Relaxed structures: AgCu7O4

In AgCu7O4, one O atom in 8 (4-fold site) was replaced by N, P or Cl. All runs used one cell of 24 atoms, in which the atoms and the lattice relaxed.

AgCu7O4 (P2/m), relaxed in PBEsol (VASP):
{"group": "P2/m", "cell": {"a": 4.297, "b": 5.723, "c": 6.49, "beta": 99.27}, "sites": [["Ag", "1b", 0, 0.5, 0], ["Cu", "1a", 0, 0, 0], ["Cu", "1c", 0, 0, 0.5], ["Cu", "1f", 0, 0.5, 0.5], ["Cu", "4o", 0.4696, 0.2517, 0.27], ["O", "2m", 0.2045, 0, 0.2702], ["O", "2n", 0.2698, 0.5, 0.749]]}

N substituting for O (4-fold site) in AgCu7O4 (P2/m), 1 in 8, relaxed in PBEsol (VASP):
24
Lattice="-4.284 5.7244 0.3288 -4.284 -5.7244 0.3288 3.8252 0 6.1068" pbc="T T T"
Cu -0.013 0 0.031
Ag -4.275 -2.882 0.345
Cu -4.267 0 0.334
Ag -4.275 2.882 0.345
O -1.288 -2.922 1.721
N 0.687 0 1.681
O -1.288 2.922 1.721
Cu -2.44 -4.348 1.906
Cu -2.372 -1.466 1.908
Cu -2.372 1.466 1.908
Cu -2.44 4.348 1.906
O -3.479 0 1.982
Cu -0.258 0 3.208
Cu -4.505 -2.852 3.534
Cu -4.498 0 3.521
Cu -4.505 2.852 3.534
Cu -2.324 -4.289 4.834
O -1.231 0 4.793
Cu -2.324 4.289 4.834
Cu -2.347 -1.454 4.868
Cu -2.347 1.454 4.868
O -3.467 -2.881 5.044
O -3.467 2.881 5.044
O -5.467 0 5.09

P substituting for O (4-fold site) in AgCu7O4 (P2/m), 1 in 8, relaxed in PBEsol (VASP):
24
Lattice="-4.459 5.6451 0.3874 -4.459 -5.6451 0.3874 3.8978 0 6.1629" pbc="T T T"
Ag -4.326 -3.035 0.555
Cu -4.514 0 0.594
Ag -4.326 3.035 0.555
P 0.539 0 1.531
O -1.259 -2.815 1.81
O -1.259 2.815 1.81
Cu -2.417 -1.436 2.046
Cu -6.594 -1.206 2.011
Cu -6.594 1.206 2.011
Cu -2.417 1.436 2.046
O -3.545 0 2.16
Cu -0.288 -2.811 3.358
Cu -0.288 2.811 3.358
Cu -0.389 0 3.462
Cu -4.745 0 3.554
Cu -2.652 -4.191 4.822
O -6.05 0 4.844
Cu -2.652 4.191 4.822
O -1.37 0 5.081
Cu -2.536 -1.419 5.159
Cu -2.536 1.419 5.159
O -3.734 -2.793 5.275
O -3.734 2.793 5.275
Cu 3.547 0 5.792

Cl substituting for O (4-fold site) in AgCu7O4 (P2/m), 1 in 8, relaxed in PBEsol (VASP):
24
Lattice="-4.3702 5.5628 0.6223 -4.3702 -5.5628 0.6223 3.4863 0 6.1428" pbc="T T T"
Ag -4.374 -2.861 0.713
Ag -4.374 2.861 0.713
Cu -4.477 0 0.883
Cl 0.392 0 1.797
O -1.354 -2.726 1.858
Cu -6.475 -1.196 1.95
Cu -6.475 1.196 1.95
O -1.354 2.726 1.858
Cu -2.552 -1.427 2.287
Cu -2.552 1.427 2.287
O -3.676 0 2.572
Cu -0.527 -2.738 3.483
Cu -0.527 2.738 3.483
Cu -0.605 0 3.706
Cu -4.919 0 3.951
O 0.401 -2.699 5.06
O 0.401 2.699 5.06
Cu -2.796 -4.196 5.252
O -1.622 0 5.264
Cu -2.796 4.196 5.252
O -6.022 0 5.45
Cu -2.837 -1.409 5.49
Cu -2.837 1.409 5.49
Cu -4.577 0 6.697
